Computed properties of BaLaLi10 (Pmmm)

This crystal was modelled from BaLaAg10 (Pmmm; itself made from BaSn5 by substitution) by replacing Ag by Li.

VASP relaxed the cell in PBEsol, with PBE PAW potentials (Li_sv, Ba_sv, La), a 520 eV cutoff, Gaussian smearing of 0.1 eV. A copy was also relaxed with the machine-learned potential PET-MAD-S 1.6.

Computing times, on virtual CPUs of a shared server
Method | k-points | One run
PBEsol (VASP) | 7×5×4 | 4.1 min on 4 CPUs
PET-MAD-S 1.6 | n/a | under 1 s on 1 CPU
One run is the wall time to compute the 12-atom cell from scratch, at fixed geometry with those k-points, plus any analysis of its bands, orbitals and charges, which differs between methods.

A machine-learned potential finds that this structure, once disturbed, distorts and gains at least 29 meV per atom. The density of states is a broadened average over interpolated bands, and can be 20% or more from the value at the Fermi level itself.

{"space_group": "Pmmm (No. 47)", "abc_angstrom": [4.907, 7.565, 8.406], "angles": [90, 90, 90], "sites": [["Li", "4u", 0, 0.1793, 0.3273], ["Li", "1a", 0, 0, 0], ["Li", "4v", 0.5, 0.1878, 0.1618], ["Li", "1d", 0.5, 0, 0.5], ["Ba", "1h", 0.5, 0.5, 0.5], ["La", "1e", 0, 0.5, 0]]}

At 0 K, PET-MAD-S 1.6 finds it unstable, with imaginary vibration at the zone centre (down to 31i cm⁻¹). In PBEsol it is unstable against its elements.

Formation energy (eV/atom): PBEsol gives 0.118, PET-MAD-S 1.6 gives 0.080
Volume per atom (Å³): PBEsol gives 26.00, PET-MAD-S 1.6 gives 26.51
Density of states within 0.4 eV of E_F (states/eV per atom): PBEsol gives 0.87

It has no band gap in PBEsol.